Relaxed structures: CdAl2GeO6

Shear strain was applied to CdAl2GeO6 between [1-100] and [11-20]. The strain is the decrease of the right angle between them, in hundredths of a radian. Indices refer to the conventional cell of the ordered crystal (R3). Only the atoms relaxed in the strained cells.

CdAl2GeO6 (R3), +0.75% shear strain between [1-100] and [11-20], relaxed in PBE (VASP):
10
Lattice="-1.4579 2.5361 -4.4821 2.9348 0.011 -4.4821 -1.4769 -2.5471 -4.4821" pbc="T T T"
Al -0.001 0.001 -11.407
O 1.065 -0.954 -10.094
O -1.364 -0.448 -10.094
O 0.3 1.403 -10.092
Ge 0.002 -0.002 -8.661
O -0.076 -1.651 -7.722
O 1.471 0.767 -7.72
O -1.389 0.883 -7.717
Cd -0.006 0.004 -5.124
Al -0.003 -0.003 -2.046

CdAl2GeO6 (R3), +1.5% shear strain between [1-100] and [11-20], relaxed in PBE (VASP):
10
Lattice="-1.4484 2.5306 -4.4821 2.9348 0.022 -4.4821 -1.4865 -2.5526 -4.4821" pbc="T T T"
Al -0.002 0.003 -11.407
O 1.064 -0.951 -10.094
O -1.365 -0.45 -10.094
O 0.303 1.404 -10.091
Ge 0.003 -0.004 -8.661
O -0.079 -1.652 -7.725
O 1.476 0.771 -7.72
O -1.384 0.878 -7.715
Cd -0.011 0.009 -5.124
Al -0.005 -0.007 -2.046

CdAl2GeO6 (R3), +2.25% shear strain between [1-100] and [11-20], relaxed in PBE (VASP):
10
Lattice="-1.4388 2.5251 -4.4821 2.9348 0.033 -4.4821 -1.496 -2.5581 -4.4821" pbc="T T T"
Al -0.002 0.004 -11.407
O 1.062 -0.948 -10.095
O -1.366 -0.453 -10.095
O 0.307 1.405 -10.091
Ge 0.005 -0.006 -8.661
O -0.081 -1.652 -7.728
O 1.481 0.775 -7.72
O -1.38 0.873 -7.712
Cd -0.017 0.013 -5.124
Al -0.008 -0.011 -2.046
